Relaxed structures: Hf2NbTi5Si8

Biaxial strain was applied to Hf2NbTi5Si8 in the (010) plane. Positive strain is tensile. Indices refer to the conventional cell of the ordered crystal (Pmm2). The atoms and the rest of the lattice relaxed, so that the only stress is the imposed one.

Hf2NbTi5Si8 (Pmm2), relaxed in PBEsol:
{"group": "Pmm2", "cell": {"a": 3.626, "b": 7.445, "c": 9.042}, "sites": [["Hf", "1b", 0, 0.5, 0.5506], ["Hf", "1c", 0.5, 0, 0.7504], ["Nb", "1c", 0.5, 0, 0.2494], ["Si", "2g", 0, 0.2552, 0.2773], ["Si", "2g", 0, 0.2598, 0.8072], ["Si", "2h", 0.5, 0.2413, 0.4968], ["Si", "2h", 0.5, 0.2498, 0.0237], ["Ti", "1a", 0, 0, 0.0114], ["Ti", "1a", 0, 0, 0.4939], ["Ti", "1b", 0, 0.5, 0.0478], ["Ti", "1d", 0.5, 0.5, 0.2849], ["Ti", "1d", 0.5, 0.5, 0.8077]]}

Hf2NbTi5Si8 (Pmm2), -2.4% biaxial strain in the (010) plane, relaxed in r2SCAN:
{"group": "Pmm2", "cell": {"a": 3.545, "b": 7.655, "c": 8.98}, "sites": [["Hf", "1b", 0, 0.5, 0.5492], ["Hf", "1c", 0.5, 0, 0.7512], ["Nb", "1c", 0.5, 0, 0.2493], ["Si", "2g", 0, 0.2553, 0.2782], ["Si", "2g", 0, 0.2598, 0.8114], ["Si", "2h", 0.5, 0.2413, 0.4937], ["Si", "2h", 0.5, 0.2491, 0.0225], ["Ti", "1a", 0, 0, 0.012], ["Ti", "1a", 0, 0, 0.4926], ["Ti", "1b", 0, 0.5, 0.0475], ["Ti", "1d", 0.5, 0.5, 0.2837], ["Ti", "1d", 0.5, 0.5, 0.8088]]}

Hf2NbTi5Si8 (Pmm2), -2.4% biaxial strain in the (010) plane, relaxed in PBEsol:
{"group": "Pmm2", "cell": {"a": 3.538, "b": 7.657, "c": 8.826}, "sites": [["Hf", "1b", 0, 0.5, 0.5431], ["Hf", "1c", 0.5, 0, 0.758], ["Nb", "1c", 0.5, 0, 0.2552], ["Si", "2g", 0, 0.2541, 0.2748], ["Si", "2g", 0, 0.2591, 0.801], ["Si", "2h", 0.5, 0.2417, 0.5039], ["Si", "2h", 0.5, 0.2511, 0.025], ["Ti", "1a", 0, 0, 0.0148], ["Ti", "1a", 0, 0, 0.5007], ["Ti", "1b", 0, 0.5, 0.0421], ["Ti", "1d", 0.5, 0.5, 0.2817], ["Ti", "1d", 0.5, 0.5, 0.8011]]}

Hf2NbTi5Si8 (Pmm2), -1.2% biaxial strain in the (010) plane, relaxed in r2SCAN:
{"group": "Pmm2", "cell": {"a": 3.589, "b": 7.558, "c": 9.09}, "sites": [["Hf", "1b", 0, 0.5, 0.55], ["Hf", "1c", 0.5, 0, 0.7504], ["Nb", "1c", 0.5, 0, 0.2487], ["Si", "2g", 0, 0.2557, 0.2799], ["Si", "2g", 0, 0.2599, 0.812], ["Si", "2h", 0.5, 0.2412, 0.4928], ["Si", "2h", 0.5, 0.2486, 0.0211], ["Ti", "1a", 0, 0, 0.0121], ["Ti", "1a", 0, 0, 0.4922], ["Ti", "1b", 0, 0.5, 0.0481], ["Ti", "1d", 0.5, 0.5, 0.2837], ["Ti", "1d", 0.5, 0.5, 0.8091]]}

Hf2NbTi5Si8 (Pmm2), -1.2% biaxial strain in the (010) plane, relaxed in PBEsol:
{"group": "Pmm2", "cell": {"a": 3.582, "b": 7.544, "c": 8.934}, "sites": [["Hf", "1b", 0, 0.5, 0.5488], ["Hf", "1c", 0.5, 0, 0.7522], ["Nb", "1c", 0.5, 0, 0.2507], ["Si", "2g", 0, 0.2549, 0.2763], ["Si", "2g", 0, 0.2596, 0.8056], ["Si", "2h", 0.5, 0.2414, 0.4987], ["Si", "2h", 0.5, 0.2502, 0.0243], ["Ti", "1a", 0, 0, 0.0118], ["Ti", "1a", 0, 0, 0.4952], ["Ti", "1b", 0, 0.5, 0.0464], ["Ti", "1d", 0.5, 0.5, 0.2846], ["Ti", "1d", 0.5, 0.5, 0.8065]]}

Hf2NbTi5Si8 (Pmm2), +1.2% biaxial strain in the (010) plane, relaxed in r2SCAN:
{"group": "Pmm2", "cell": {"a": 3.676, "b": 7.375, "c": 9.311}, "sites": [["Hf", "1b", 0, 0.5, 0.5492], ["Hf", "1c", 0.5, 0, 0.7514], ["Nb", "1c", 0.5, 0, 0.2498], ["Si", "2g", 0, 0.2561, 0.2816], ["Si", "2g", 0, 0.2601, 0.8116], ["Si", "2h", 0.5, 0.241, 0.4933], ["Si", "2h", 0.5, 0.2484, 0.0193], ["Ti", "1a", 0, 0, 0.0137], ["Ti", "1a", 0, 0, 0.4939], ["Ti", "1b", 0, 0.5, 0.0471], ["Ti", "1d", 0.5, 0.5, 0.2826], ["Ti", "1d", 0.5, 0.5, 0.8069]]}

Hf2NbTi5Si8 (Pmm2), +1.2% biaxial strain in the (010) plane, relaxed in PBEsol:
{"group": "Pmm2", "cell": {"a": 3.669, "b": 7.35, "c": 9.151}, "sites": [["Hf", "1b", 0, 0.5, 0.551], ["Hf", "1c", 0.5, 0, 0.75], ["Nb", "1c", 0.5, 0, 0.2493], ["Si", "2g", 0, 0.2555, 0.2779], ["Si", "2g", 0, 0.2598, 0.8076], ["Si", "2h", 0.5, 0.2412, 0.4964], ["Si", "2h", 0.5, 0.2497, 0.0232], ["Ti", "1a", 0, 0, 0.0118], ["Ti", "1a", 0, 0, 0.4939], ["Ti", "1b", 0, 0.5, 0.048], ["Ti", "1d", 0.5, 0.5, 0.2846], ["Ti", "1d", 0.5, 0.5, 0.8074]]}

Hf2NbTi5Si8 (Pmm2), +2.4% biaxial strain in the (010) plane, relaxed in r2SCAN:
{"group": "Pmm2", "cell": {"a": 3.72, "b": 7.29, "c": 9.422}, "sites": [["Hf", "1b", 0, 0.5, 0.5488], ["Hf", "1c", 0.5, 0, 0.7518], ["Nb", "1c", 0.5, 0, 0.2504], ["Si", "2g", 0, 0.2562, 0.2818], ["Si", "2g", 0, 0.26, 0.8107], ["Si", "2h", 0.5, 0.241, 0.4937], ["Si", "2h", 0.5, 0.2484, 0.0193], ["Ti", "1a", 0, 0, 0.0142], ["Ti", "1a", 0, 0, 0.4945], ["Ti", "1b", 0, 0.5, 0.0465], ["Ti", "1d", 0.5, 0.5, 0.2824], ["Ti", "1d", 0.5, 0.5, 0.8063]]}

Hf2NbTi5Si8 (Pmm2), +2.4% biaxial strain in the (010) plane, relaxed in PBEsol:
{"group": "Pmm2", "cell": {"a": 3.712, "b": 7.259, "c": 9.26}, "sites": [["Hf", "1b", 0, 0.5, 0.5513], ["Hf", "1c", 0.5, 0, 0.7498], ["Nb", "1c", 0.5, 0, 0.2496], ["Si", "2g", 0, 0.2557, 0.2779], ["Si", "2g", 0, 0.2598, 0.8072], ["Si", "2h", 0.5, 0.2412, 0.4965], ["Si", "2h", 0.5, 0.2497, 0.0232], ["Ti", "1a", 0, 0, 0.0122], ["Ti", "1a", 0, 0, 0.494], ["Ti", "1b", 0, 0.5, 0.0478], ["Ti", "1d", 0.5, 0.5, 0.2845], ["Ti", "1d", 0.5, 0.5, 0.8072]]}

Hf2NbTi5Si8 (Pmm2), +2.4% biaxial strain in the (010) plane, other dimensions held, relaxed in r2SCAN:
{"group": "Pmm2", "cell": {"a": 3.72, "b": 7.466, "c": 9.422}, "sites": [["Hf", "1b", 0, 0.5, 0.5479], ["Hf", "1c", 0.5, 0, 0.7524], ["Nb", "1c", 0.5, 0, 0.2504], ["Si", "2g", 0, 0.2558, 0.2804], ["Si", "2g", 0, 0.2602, 0.8124], ["Si", "2h", 0.5, 0.2406, 0.4928], ["Si", "2h", 0.5, 0.2479, 0.0199], ["Ti", "1a", 0, 0, 0.014], ["Ti", "1a", 0, 0, 0.4926], ["Ti", "1b", 0, 0.5, 0.0467], ["Ti", "1d", 0.5, 0.5, 0.2828], ["Ti", "1d", 0.5, 0.5, 0.8082]]}

Hf2NbTi5Si8 (Pmm2), +2.4% biaxial strain in the (010) plane, other dimensions held, relaxed in PBEsol:
{"group": "Pmm2", "cell": {"a": 3.712, "b": 7.445, "c": 9.26}, "sites": [["Hf", "1b", 0, 0.5, 0.5505], ["Hf", "1c", 0.5, 0, 0.7503], ["Nb", "1c", 0.5, 0, 0.2497], ["Si", "2g", 0, 0.2551, 0.2763], ["Si", "2g", 0, 0.26, 0.8084], ["Si", "2h", 0.5, 0.2407, 0.4956], ["Si", "2h", 0.5, 0.2494, 0.0243], ["Ti", "1a", 0, 0, 0.0119], ["Ti", "1a", 0, 0, 0.4923], ["Ti", "1b", 0, 0.5, 0.0478], ["Ti", "1d", 0.5, 0.5, 0.2853], ["Ti", "1d", 0.5, 0.5, 0.809]]}
